Relaxed structures: NaNbO3

In NaNbO3, one O atom in 18 was replaced by H, N or F. All runs used one cell of 30 atoms, in which the atoms and the lattice relaxed.

F substituting for O in NaNbO3 (R3c), 1 in 18, spin-polarized, relaxed in PBE:
30
Lattice="-5.606 -0.0478 0.0201 -2.8443 -4.8314 0.0199 -0.0531 -0.0301 13.7258" pbc="T T T"
Nb -0.036 -0.024 0.096
O -2.637 -3.14 1.086
Na -5.664 -3.209 1.248
O -1.593 -0.504 1.227
O -4.395 -0.966 1.391
Nb -2.783 -1.61 2.359
O -6.798 -2.358 3.367
Na -5.519 -0.077 3.451
O -4.002 -2.761 3.561
O -2.972 -0.122 3.689
Nb -5.533 -3.216 4.616
O -5.451 -1.494 5.643
O -7.246 -3.691 5.833
Na -2.758 -1.498 5.783
O -4.462 -4.148 6.04
Nb -8.346 -4.767 6.866
O -4.022 -0.76 7.896
Na -5.62 -3.347 8.111
F -1.208 -1.233 8.093
O -3.057 -3.391 8.305
Nb -3.029 -1.698 9.357
O -5.508 -4.752 10.182
Na -3.046 -4.851 10.415
O -4.513 -2.112 10.388
O -1.709 -2.524 10.56
Nb -5.776 -3.356 11.606
O -4.131 -3.98 12.513
O -6.936 -4.456 12.661
Na -2.892 -1.753 12.749
O -5.889 -1.833 12.854
